Computed properties of Ca2PdPtGa4Sn2 (Amm2)

This crystal was modelled from CaPdGa2Ge (I4mm) by replacing Ge by Sn, then replacing 50% of the Pd by Pt in an ordered pattern.

Structure relaxed by r2SCAN in our DFT code. Relaxed separately: the hybrid HSE06 (our DFT code), PBEsol (our DFT code) and the machine-learned potential PET-OMat-S.

Computing times, on virtual CPUs of a shared AMD EPYC server
Method | k-points | One run
r2SCAN (our DFT code) | 5×6×6 | 1.9 min on 1 CPU
PBEsol (our DFT code) | 5×6×6 | 70 s on 1 CPU
MS2 (VASP) | 5×6×6 | not given
mBEEF (VASP) | 5×6×6 | not given
HSE06 (our DFT code) | 5×6×6 | 67 s on 8 CPUs
PET-OMat-S | n/a | under 1 s on 1 CPU
One run is the wall time to compute the 10-atom cell from scratch, at fixed geometry with those k-points, plus any analysis of its bands, orbitals and charges, which differs between methods.

HSE06 tends to make a metal's bands too wide and its moments too large, so a GGA is often nearer to measurement. The density of states is a broadened average over interpolated bands, and can be 20% or more from the value at the Fermi level itself.

The crystal is orthorhombic (Amm2). Its primitive cell in fractional coordinates:
a, b, c = 5.983, 6.004, 6.621 Å; α, β, γ = 63.04°, 90°, 90°
Ca 0 0.0147 0.9706
Ca 0.5 0.5156 0.9687
Ga 0.7492 0.9876 0.5238
Ga 0.2508 0.4886 0.5238
Ga 0.7492 0.4886 0.5238
Ga 0.2508 0.9876 0.5238
Sn 0.5 0.8958 0.2085
Sn 0 0.3956 0.2088
Pt 0 0.6212 0.7576
Pd 0.5 0.1212 0.7576

Property | Method and value
Formation energy (eV/atom) | r2SCAN gives −0.631, HSE06 gives −0.660, PBEsol gives −0.612, PET-OMat-S gives −0.580
Volume per atom (Å³) | r2SCAN gives 21.20, HSE06 gives 21.27, PBEsol gives 20.83, PET-OMat-S gives 21.95
Bulk modulus (GPa) | HSE06 gives 72, PBEsol gives 72, PET-OMat-S gives 64
Density of states within 0.4 eV of E_F (states/eV per atom) | r2SCAN gives 0.33, HSE06 gives 0.28, PBEsol gives 0.36
Shear modulus (GPa) | HSE06 gives 27, PBEsol gives 22, PET-OMat-S gives 23
Debye temperature from elasticity (K) | HSE06 gives 238, PBEsol gives 216, PET-OMat-S gives 217

It has no band gap in r2SCAN. It has none in HSE06 either.

At 0 K, r2SCAN finds no imaginary vibration at the zone centre.